Computed properties of BaSrIn4Bi4 (P-3m1)

This crystal was built from BaSrIn4As4 (P-3m1; itself made from SrIn2As2 by substitution) by replacing As by Bi.

PBE: plane-wave DFT (VASP), gave the structure
PET-OMat-S: machine-learned potential, relaxed for itself
r2SCAN: meta-GGA DFT (VASP), at the PBE geometry

Computing times, on virtual CPUs of a shared server
Method | k-points | One run
PBE (VASP) | 7×7×2 | 4 min on 4 CPUs
r2SCAN (VASP) | 7×7×2 | 30 min on 8 CPUs
PET-OMat-S | n/a | under 1 s on 1 CPU
One run is the wall time to compute the 10-atom cell from scratch, at fixed geometry with those k-points, plus any analysis of its bands, orbitals and charges, which differs between methods.

Spin-orbit coupling is left out of the properties listed below, though the crystal holds Bi.

Trigonal, P-3m1 (No. 164), with a = 4.778 Å, c = 19.476 Å
Bi 2d (2/3, 1/3, 0.3818), 2d (2/3, 1/3, 0.1085)
Sr 1a (0, 0, 0)
In 2d (1/3, 2/3, 0.1726), 2d (1/3, 2/3, 0.3195)
Ba 1b (0, 0, 1/2)

Property | PBE | PET-OMat-S | r2SCAN
Band gap (eV) | 0.00 | n/a | 0.22
Formation energy (eV/atom) | −0.368 | −0.343 | n/a
Volume per atom (Å³) | 38.51 | 38.63 | n/a
Bulk modulus (GPa) | n/a | 29 | n/a

It has no band gap in PBE.

At 0 K, PET-OMat-S finds no imaginary vibration in a supercell of 40 atoms.